Relaxed structures: HfTi3Ni3Si5

One point defect at a time was put into HfTi3Ni3Si5: Si vacancy (next to 2 Hf, 6 Si and 4 Ti); Ti vacancy (next to 3 Ni, 7 Si and 2 Ti). The perfect cell has 24 atoms. Its lattice was held, and the atoms relaxed.

A neutral Si vacancy (next to 2 Hf, 6 Si and 4 Ti) in HfTi3Ni3Si5 (Pm), 24-atom cell, relaxed in r2SCAN:
23
Lattice="0 -7.0132 0 -6.6082 3.5066 0.1686 1.8576 3.5066 -7.1888" pbc="T T T"
Ti -3.677 1.753 -6.7
Ti -3.698 5.26 -6.714
Si -1.757 0.025 -6.289
Si -1.757 3.482 -6.289
Si 0.568 -1.753 -5.604
Si -4.527 -0.051 -5.064
Si -4.527 3.557 -5.064
Si -2.234 1.753 -4.482
Si -2.27 -1.753 -4.448
Hf -0.259 -3.506 -3.831
Hf -0.259 -0.001 -3.831
Ti -4.498 -1.753 -3.156
Ti -4.491 1.753 -3.23
Ni -2.586 -3.523 -2.565
Ni -2.586 0.017 -2.565
Ni -0.136 -5.26 -1.895
Ni -0.434 -1.753 -1.764
Ni -4.907 0.037 -1.348
Ni -4.907 3.47 -1.348
Si -3.048 -1.753 -0.924
Si -3.183 1.753 -0.94
Ti -1.227 -3.602 -0.28
Ti -1.227 0.095 -0.28

A neutral Si vacancy (next to 2 Hf, 6 Si and 4 Ti) in HfTi3Ni3Si5 (Pm), 24-atom cell, relaxed in PBEsol:
23
Lattice="0 -7.0091 0 -6.5431 3.5045 0.1769 1.849 3.5045 -7.16" pbc="T T T"
Ti -3.639 1.752 -6.691
Ti -3.649 5.257 -6.683
Si -1.729 0.021 -6.262
Si -1.729 3.483 -6.262
Si 0.556 -1.752 -5.592
Si -4.419 -0.04 -5.016
Si -4.419 3.545 -5.016
Si -2.232 -1.752 -4.397
Si -2.217 1.752 -4.443
Hf -0.231 -3.513 -3.83
Hf -0.231 0.009 -3.83
Ti -4.462 1.752 -3.188
Ti -4.466 -1.752 -3.124
Ni -2.556 -3.53 -2.553
Ni -2.556 0.025 -2.553
Ni -0.229 -5.257 -1.894
Ni -0.446 -1.752 -1.797
Ni -4.902 0.035 -1.346
Ni -4.902 3.47 -1.346
Si -3.002 -1.752 -0.934
Si -3.111 1.752 -0.934
Ti -1.19 -3.567 -0.248
Ti -1.19 0.062 -0.248

A neutral Ti vacancy (next to 3 Ni, 7 Si and 2 Ti) in HfTi3Ni3Si5 (Pm), 24-atom cell, relaxed in r2SCAN:
23
Lattice="0 -7.0132 0 -6.6082 3.5066 0.1686 1.8576 3.5066 -7.1888" pbc="T T T"
Ti -3.519 5.26 -6.819
Si -1.709 0.034 -6.224
Si -1.709 3.473 -6.224
Si 0.704 -1.753 -5.679
Si 0.803 1.753 -5.625
Si -4.202 0.093 -5.118
Si -4.202 3.414 -5.118
Si -2.163 -1.753 -4.479
Si -2.205 1.753 -4.437
Hf -0.149 -3.495 -3.853
Hf -0.149 -0.012 -3.853
Ti -4.44 -1.753 -3.235
Ti -4.321 1.753 -2.966
Ni -2.449 -3.033 -2.478
Ni -2.449 -0.474 -2.478
Ni -1.403 1.753 -2.273
Ni -0.112 -1.753 -1.897
Ni -5.445 -3.034 -1.331
Ni -5.445 -0.473 -1.331
Si -3.449 -1.753 -0.778
Si -3.051 1.753 -0.756
Ti -1.14 -3.472 -0.284
Ti -1.14 -0.035 -0.284

A neutral Ti vacancy (next to 3 Ni, 7 Si and 2 Ti) in HfTi3Ni3Si5 (Pm), 24-atom cell, relaxed in PBEsol:
23
Lattice="0 -7.0091 0 -6.5431 3.5045 0.1769 1.849 3.5045 -7.16" pbc="T T T"
Ti -3.497 5.257 -6.793
Si -1.704 0.044 -6.226
Si -1.704 3.46 -6.226
Si 0.684 -1.752 -5.682
Si 0.772 1.752 -5.603
Si -4.145 0.099 -5.066
Si -4.145 3.406 -5.066
Si -2.151 -1.752 -4.411
Si -2.182 1.752 -4.268
Hf -0.15 -3.48 -3.872
Hf -0.15 -0.024 -3.872
Ti -4.42 -1.752 -3.204
Ti -4.418 1.752 -2.945
Ni -2.581 -3.346 -2.526
Ni -2.581 -0.158 -2.526
Ni -0.972 1.752 -2.113
Ni -0.234 -1.752 -1.902
Ni -5.324 -3.07 -1.294
Ni -5.324 -0.435 -1.294
Si -3.262 -1.752 -0.868
Si -2.971 1.752 -0.829
Ti -1.128 -3.446 -0.263
Ti -1.128 -0.059 -0.263
